Relaxed structures: FeAlSi

One point defect at a time was put into FeAlSi: Fe-on-Al antisite; Si vacancy; Fe vacancy. The perfect cell has 27 atoms. Its lattice was held, and the atoms relaxed.

A neutral Fe-on-Al antisite in FeAlSi (I4mm), 27-atom cell, spin-polarized, relaxed in PBEsol:
{"group": "I4mm", "cell": {"a": 9.116, "c": 7.791}, "sites": [["Al", "8c", 0.1711, 0.1711, 0.1572], ["Al", "8d", 0, 0.3277, 0.6633], ["Fe", "2a", 0, 0, 0.3034], ["Fe", "2a", 0, 0, 0.6545], ["Fe", "8c", 0.1718, 0.1718, 0.842], ["Fe", "8d", 0, 0.3342, 0.3325], ["Si", "2a", 0, 0, 0.9697], ["Si", "8c", 0.1521, 0.1521, 0.4766], ["Si", "8d", 0, 0.3361, 0.9794]]}

A neutral Fe-on-Al antisite in FeAlSi (I4mm), 27-atom cell, spin-polarized, relaxed in r2SCAN:
{"group": "I4mm", "cell": {"a": 9.141, "c": 7.789}, "sites": [["Al", "8c", 0.1714, 0.1714, 0.1579], ["Al", "8d", 0, 0.3303, 0.6623], ["Fe", "2a", 0, 0, 0.305], ["Fe", "2a", 0, 0, 0.6614], ["Fe", "8c", 0.17, 0.17, 0.8393], ["Fe", "8d", 0, 0.3336, 0.3326], ["Si", "2a", 0, 0, 0.9759], ["Si", "8c", 0.153, 0.153, 0.4768], ["Si", "8d", 0, 0.3348, 0.9785]]}

A neutral Si vacancy in FeAlSi (I4mm), 27-atom cell, spin-polarized, relaxed in PBEsol:
{"group": "I4mm", "cell": {"a": 9.116, "c": 7.791}, "sites": [["Al", "2a", 0, 0, 0.0345], ["Al", "8c", 0.1527, 0.1527, 0.4887], ["Al", "8d", 0, 0.3418, 0.9893], ["Fe", "2a", 0, 0, 0.6901], ["Fe", "8c", 0.1808, 0.1808, 0.1541], ["Fe", "8d", 0, 0.3322, 0.6706], ["Si", "8c", 0.1655, 0.1655, 0.8217], ["Si", "8d", 0, 0.324, 0.3001]]}

A neutral Fe vacancy in FeAlSi (I4mm), 27-atom cell, spin-polarized, relaxed in PBEsol:
{"group": "I4mm", "cell": {"a": 9.116, "c": 7.791}, "sites": [["Al", "2a", 0, 0, 0.6548], ["Al", "8c", 0.1601, 0.1601, 0.1643], ["Al", "8d", 0, 0.3348, 0.6594], ["Fe", "8c", 0.1682, 0.1682, 0.8314], ["Fe", "8d", 0, 0.3336, 0.3347], ["Si", "2a", 0, 0, 0.9636], ["Si", "8c", 0.1687, 0.1687, 0.4794], ["Si", "8d", 0, 0.3309, 0.9757]]}

A neutral Fe vacancy in FeAlSi (I4mm), 27-atom cell, spin-polarized, relaxed in r2SCAN:
{"group": "I4mm", "cell": {"a": 9.141, "c": 7.789}, "sites": [["Al", "2a", 0, 0, 0.6555], ["Al", "8c", 0.1608, 0.1608, 0.1642], ["Al", "8d", 0, 0.3342, 0.6593], ["Fe", "8c", 0.1676, 0.1676, 0.8311], ["Fe", "8d", 0, 0.3338, 0.3339], ["Si", "2a", 0, 0, 0.9652], ["Si", "8c", 0.1688, 0.1688, 0.4792], ["Si", "8d", 0, 0.3311, 0.9765]]}
